Crystal record: In3PtSn8 (Pm-3m)

This crystal was built from ZnSn2 (Fm-3m) by replacing 25% of the Zn by Cd in an ordered pattern, then replacing Cd by Pt, then replacing Zn by In.

The geometry is from r2SCAN (our DFT code, 500 eV cutoff) under symmetry constraints. Values from PBEsol (our DFT code), the machine-learned potential SevenNet-l3i5 and MS1 (VASP) follow a separate relaxation.

Computing times, on virtual CPUs of a shared AMD EPYC server
Method | k-points | One run
r2SCAN (our DFT code) | 5×5×5 | 38 s on 1 CPU
PBEsol (our DFT code) | 5×5×5 | 18 s on 1 CPU
MS1 (VASP) | 5×5×5 | not given
r2SCAN+SOC (our DFT code) | 5×5×5 | 40 s on 2 CPUs
HSE06 (our DFT code) | 5×5×5 | 34 s on 8 CPUs
SevenNet-l3i5 | n/a | under 1 s on 1 CPU
One run is the wall time to compute the 12-atom cell from scratch, at fixed geometry with those k-points, plus any analysis of its bands, orbitals and charges, which differs between methods.

MS1 is a meta-GGA “made simple”, with one fitted parameter. The density of states is a broadened average over interpolated bands, and can be 20% or more from the value at the Fermi level itself.

The crystal is cubic (Pm-3m). Its primitive cell in POSCAR format:
In3PtSn8
1.0
0 0 6.9942
6.9942 0 0
0 6.9942 0
Pt In Sn
1 3 8
Direct
0 0 0
0 0.5 0.5
0.5 0 0.5
0.5 0.5 0
0.2338 0.2338 0.2338
0.2338 0.7662 0.7662
0.7662 0.2338 0.7662
0.7662 0.7662 0.2338
0.7662 0.7662 0.7662
0.7662 0.2338 0.2338
0.2338 0.7662 0.2338
0.2338 0.2338 0.7662

Method | Formation energy (eV/atom) | Volume per atom (Å³) | Density of states within 0.4 eV of E_F (states/eV per atom) | Highest phonon at Γ (cm⁻¹)
r2SCAN | 0.028 | 28.51 | 0.37 | 137
PBEsol | −0.045 | 27.80 | 0.38 | 141
SevenNet-l3i5 | −0.017 | 30.79 | n/a | 148
MS1 | −0.058 | 27.99 | 0.37 | n/a

It has no band gap in r2SCAN, and the states at the Fermi level are mainly Sn p. It has none in HSE06 either. With 6×6×6 k-points in place of 5×5×5, r2SCAN gives a density of states within 0.4 eV of E_F of 0.40 states/eV per atom.

At 0 K, r2SCAN finds no imaginary vibration at the zone centre, though PBEsol finds almost no stiffness against one strain. In r2SCAN it is unstable against its elements.